Relaxed structures: W2MoS4Se2

In W2MoS4Se2, every W atom was replaced by V, Nb, Ta or Pt. Each began in the structure of W2MoS4Se2, and the atoms and the lattice relaxed within its symmetry.

W2MoS4Se2 (P-6m2), relaxed in r2SCAN+rVV10 (VASP):
{"group": "P-6m2", "cell": {"a": 3.214, "c": 19.649}, "sites": [["Mo", "1a", 0, 0, 0], ["S", "2g", 0, 0, 0.2483], ["S", "2g", 0, 0, 0.4061], ["Se", "2i", "2/3", "1/3", 0.0862], ["W", "2i", "2/3", "1/3", 0.3272]]}

W2MoS4Se2 (P-6m2), relaxed in rev-vdW-DF2 (VASP):
{"group": "P-6m2", "cell": {"a": 3.21, "c": 19.525}, "sites": [["Mo", "1a", 0, 0, 0], ["S", "2g", 0, 0, 0.247], ["S", "2g", 0, 0, 0.4072], ["Se", "2i", "2/3", "1/3", 0.0876], ["W", "2i", "2/3", "1/3", 0.3271]]}

V2MoS4Se2 (P-6m2), spin-polarized, relaxed in rev-vdW-DF2 (VASP):
{"group": "P-6m2", "cell": {"a": 3.212, "c": 18.734}, "sites": [["Mo", "1a", 0, 0, 0], ["S", "2g", 0, 0, 0.2529], ["S", "2g", 0, 0, 0.4096], ["Se", "2i", "2/3", "1/3", 0.0913], ["V", "2i", "2/3", "1/3", 0.3317]]}

Nb2MoS4Se2 (P-6m2), relaxed in rev-vdW-DF2 (VASP):
{"group": "P-6m2", "cell": {"a": 3.316, "c": 18.933}, "sites": [["Mo", "1a", 0, 0, 0], ["Nb", "2i", "2/3", "1/3", 0.3305], ["S", "2g", 0, 0, 0.2471], ["S", "2g", 0, 0, 0.4129], ["Se", "2i", "2/3", "1/3", 0.0882]]}

Ta2MoS4Se2 (P-6m2), relaxed in rev-vdW-DF2 (VASP):
{"group": "P-6m2", "cell": {"a": 3.313, "c": 19.141}, "sites": [["Mo", "1a", 0, 0, 0], ["S", "2g", 0, 0, 0.2464], ["S", "2g", 0, 0, 0.4104], ["Se", "2i", "2/3", "1/3", 0.0874], ["Ta", "2i", "2/3", "1/3", 0.3286]]}

Pt2MoS4Se2 (P-6m2), relaxed in rev-vdW-DF2 (VASP):
{"group": "P-6m2", "cell": {"a": 3.391, "c": 18.035}, "sites": [["Mo", "1a", 0, 0, 0], ["Pt", "2i", "2/3", "1/3", 0.3376], ["S", "2g", 0, 0, 0.2551], ["S", "2g", 0, 0, 0.4167], ["Se", "2i", "2/3", "1/3", 0.0913]]}

V2MoS4Se2 (P-6m2), held on the lattice of W2MoS4Se2, spin-polarized, relaxed in r2SCAN+rVV10 (VASP):
{"group": "P-6m2", "cell": {"a": 3.214, "c": 19.658}, "sites": [["Mo", "1a", 0, 0, 0], ["S", "2g", 0, 0, 0.2527], ["S", "2g", 0, 0, 0.4027], ["Se", "2i", "2/3", "1/3", 0.0863], ["V", "2i", "2/3", "1/3", 0.3278]]}

V2MoS4Se2 (P-6m2), held on the lattice of W2MoS4Se2, spin-polarized, relaxed in rev-vdW-DF2 (VASP):
{"group": "P-6m2", "cell": {"a": 3.209, "c": 19.539}, "sites": [["Mo", "1a", 0, 0, 0], ["S", "2g", 0, 0, 0.2528], ["S", "2g", 0, 0, 0.4038], ["Se", "2i", "2/3", "1/3", 0.0878], ["V", "2i", "2/3", "1/3", 0.3283]]}
